Relaxed structures: BeCdSe2

In BeCdSe2, every Be atom was replaced by Mg or Pb. Each began in the structure of BeCdSe2, and the atoms and the lattice relaxed within its symmetry.

BeCdSe2 (I-42d), relaxed in HSE06 (VASP):
{"group": "I-42d", "cell": {"a": 5.72, "c": 10.81}, "sites": [["Be", "4b", 0, 0, 0.5], ["Cd", "4a", 0, 0, 0], ["Se", "8d", 0.19, 0.75, 0.625]]}

BeCdSe2 (I-42d), relaxed in PBEsol (VASP):
{"group": "I-42d", "cell": {"a": 5.683, "c": 10.771}, "sites": [["Be", "4b", 0, 0, 0.5], ["Cd", "4a", 0, 0, 0], ["Se", "8d", 0.1909, 0.75, 0.625]]}

BeCdSe2 (I-42d), relaxed in SOGGA (VASP):
{"group": "I-42d", "cell": {"a": 5.666, "c": 10.721}, "sites": [["Be", "4b", 0, 0, 0.5], ["Cd", "4a", 0, 0, 0], ["Se", "8d", 0.1908, 0.75, 0.625]]}

BeCdSe2 (I-42d), relaxed in LDA (GPAW):
{"group": "I-42d", "cell": {"a": 5.608, "c": 10.678}, "sites": [["Be", "4b", 0, 0, 0.5], ["Cd", "4a", 0, 0, 0], ["Se", "8d", 0.1927, 0.75, 0.625]]}

MgCdSe2 (I-42d), relaxed in SOGGA (VASP):
{"group": "I-42d", "cell": {"a": 5.984, "c": 12.027}, "sites": [["Cd", "4a", 0, 0, 0], ["Mg", "4b", 0, 0, 0.5], ["Se", "8d", 0.2404, 0.75, 0.625]]}

MgCdSe2 (I-42d), relaxed in LDA (GPAW):
{"group": "I-42d", "cell": {"a": 5.92, "c": 11.905}, "sites": [["Cd", "4a", 0, 0, 0], ["Mg", "4b", 0, 0, 0.5], ["Se", "8d", 0.2412, 0.75, 0.625]]}

PbCdSe2 (I-42d), unstable to distortion according to a learned potential, relaxed in PBEsol (VASP):
{"group": "I-42d", "cell": {"a": 6.53, "c": 12.467}, "sites": [["Cd", "4a", 0, 0, 0], ["Pb", "4b", 0, 0, 0.5], ["Se", "8d", 0.2126, 0.75, 0.125]]}

PbCdSe2 (I-42d), unstable to distortion according to a learned potential, relaxed in r2SCAN (VASP):
{"group": "I-42d", "cell": {"a": 6.607, "c": 12.472}, "sites": [["Cd", "4a", 0, 0, 0], ["Pb", "4b", 0, 0, 0.5], ["Se", "8d", 0.2122, 0.75, 0.125]]}

PbCdSe2 (I-42d), unstable to distortion according to a learned potential, relaxed in SOGGA (VASP):
{"group": "I-42d", "cell": {"a": 6.522, "c": 12.365}, "sites": [["Cd", "4a", 0, 0, 0], ["Pb", "4b", 0, 0, 0.5], ["Se", "8d", 0.2124, 0.75, 0.125]]}

PbCdSe2 (I-42d), unstable to distortion according to a learned potential, relaxed in LDA (GPAW):
{"group": "I-42d", "cell": {"a": 6.474, "c": 12.145}, "sites": [["Cd", "4a", 0, 0, 0], ["Pb", "4b", 0, 0, 0.5], ["Se", "8d", 0.2112, 0.75, 0.125]]}
